Relaxed structures: ZrTa3Nb4

One point defect at a time was put into ZrTa3Nb4: Zr vacancy; Ta vacancy (site 2 of 3). The perfect cell has 32 atoms. Its lattice was held, and the atoms relaxed.

ZrTa3Nb4 (P4/mmm), relaxed in r2SCAN+D3(BJ)-ATM+SOC:
{"group": "P4/mmm", "cell": {"a": 4.695, "c": 6.664}, "sites": [["Nb", "4i", 0, 0.5, 0.2579], ["Ta", "1b", 0, 0, 0.5], ["Ta", "1c", 0.5, 0.5, 0], ["Ta", "1d", 0.5, 0.5, 0.5], ["Zr", "1a", 0, 0, 0]]}

A neutral Zr vacancy in ZrTa3Nb4 (P4/mmm), 32-atom cell, relaxed in r2SCAN:
{"group": "I4/mmm", "cell": {"a": 9.418, "c": 13.379}, "sites": [["Nb", "16n", 0, 0.2297, 0.118], ["Nb", "16n", 0, 0.2557, 0.3676], ["Ta", "4d", 0, 0.5, 0.25], ["Ta", "4e", 0, 0, 0.2574], ["Ta", "8f", 0.25, 0.25, 0.25], ["Ta", "8h", 0.2427, 0.2427, 0.5], ["Zr", "2b", 0, 0, 0.5], ["Zr", "4c", 0, 0.5, 0]]}

A neutral Zr vacancy in ZrTa3Nb4 (P4/mmm), 32-atom cell, relaxed in PBEsol:
{"group": "I4/mmm", "cell": {"a": 9.336, "c": 13.243}, "sites": [["Nb", "16n", 0, 0.231, 0.1186], ["Nb", "16n", 0, 0.2558, 0.3684], ["Ta", "4d", 0, 0.5, 0.25], ["Ta", "4e", 0, 0, 0.2572], ["Ta", "8f", 0.25, 0.25, 0.25], ["Ta", "8h", 0.2431, 0.2431, 0.5], ["Zr", "2b", 0, 0, 0.5], ["Zr", "4c", 0, 0.5, 0]]}

A neutral Zr vacancy in ZrTa3Nb4 (P4/mmm), 32-atom cell, relaxed in r2SCAN+D3(BJ)-ATM+SOC:
{"group": "I4/mmm", "cell": {"a": 9.39, "c": 13.329}, "sites": [["Nb", "16n", 0, 0.2299, 0.1178], ["Nb", "16n", 0, 0.2556, 0.3678], ["Ta", "4d", 0, 0.5, 0.25], ["Ta", "4e", 0, 0, 0.257], ["Ta", "8f", 0.25, 0.25, 0.25], ["Ta", "8h", 0.2424, 0.2424, 0.5], ["Zr", "2b", 0, 0, 0.5], ["Zr", "4c", 0, 0.5, 0]]}

A neutral Ta vacancy (site 2 of 3) in ZrTa3Nb4 (P4/mmm), 32-atom cell, relaxed in r2SCAN:
{"group": "I4/mmm", "cell": {"a": 9.418, "c": 13.379}, "sites": [["Nb", "16n", 0, 0.2311, 0.3753], ["Nb", "16n", 0, 0.2596, 0.1287], ["Ta", "2a", 0, 0, 0], ["Ta", "4c", 0, 0.5, 0], ["Ta", "4d", 0, 0.5, 0.25], ["Ta", "4e", 0, 0, 0.232], ["Ta", "8f", 0.25, 0.25, 0.25], ["Zr", "8h", 0.244, 0.244, 0]]}

A neutral Ta vacancy (site 2 of 3) in ZrTa3Nb4 (P4/mmm), 32-atom cell, relaxed in PBEsol:
{"group": "I4/mmm", "cell": {"a": 9.336, "c": 13.243}, "sites": [["Nb", "16n", 0, 0.2341, 0.3769], ["Nb", "16n", 0, 0.2578, 0.1296], ["Ta", "2a", 0, 0, 0], ["Ta", "4c", 0, 0.5, 0], ["Ta", "4d", 0, 0.5, 0.25], ["Ta", "4e", 0, 0, 0.2374], ["Ta", "8f", 0.25, 0.25, 0.25], ["Zr", "8h", 0.2428, 0.2428, 0]]}

A neutral Ta vacancy (site 2 of 3) in ZrTa3Nb4 (P4/mmm), 32-atom cell, relaxed in r2SCAN+D3(BJ)-ATM+SOC:
{"group": "I4/mmm", "cell": {"a": 9.39, "c": 13.329}, "sites": [["Nb", "16n", 0, 0.2314, 0.3769], ["Nb", "16n", 0, 0.2588, 0.1294], ["Ta", "2a", 0, 0, 0], ["Ta", "4c", 0, 0.5, 0], ["Ta", "4d", 0, 0.5, 0.25], ["Ta", "4e", 0, 0, 0.2344], ["Ta", "8f", 0.25, 0.25, 0.25], ["Zr", "8h", 0.2426, 0.2426, 0]]}
